Relaxed structures: Pb2Sn2S2TeSe

In Pb2Sn2S2TeSe, every Pb atom was replaced by Ge, Cd or Hg. Each began in the structure of Pb2Sn2S2TeSe, and the atoms and the lattice relaxed within its symmetry.

Cd2Sn2S2TeSe (Pmm2), held on the lattice of Pb2Sn2S2TeSe, relaxed in PBE (VASP):
{"group": "Pmm2", "cell": {"a": 4.282, "b": 6.154, "c": 18.243}, "sites": [["Cd", "1a", 0, 0, 0.0865], ["Cd", "1a", 0, 0, 0.3271], ["Cd", "1a", 0, 0, 0.5567], ["Cd", "1a", 0, 0, 0.8149], ["S", "1b", 0, 0.5, 0.0523], ["S", "1b", 0, 0.5, 0.2967], ["S", "1b", 0, 0.5, 0.5397], ["S", "1b", 0, 0.5, 0.7923], ["Se", "1c", 0.5, 0, 0.1847], ["Se", "1c", 0.5, 0, 0.4284], ["Sn", "1d", 0.5, 0.5, 0.2034], ["Sn", "1d", 0.5, 0.5, 0.4463], ["Sn", "1d", 0.5, 0.5, 0.7016], ["Sn", "1d", 0.5, 0.5, 0.9616], ["Te", "1c", 0.5, 0, 0.6759], ["Te", "1c", 0.5, 0, 0.9319]]}
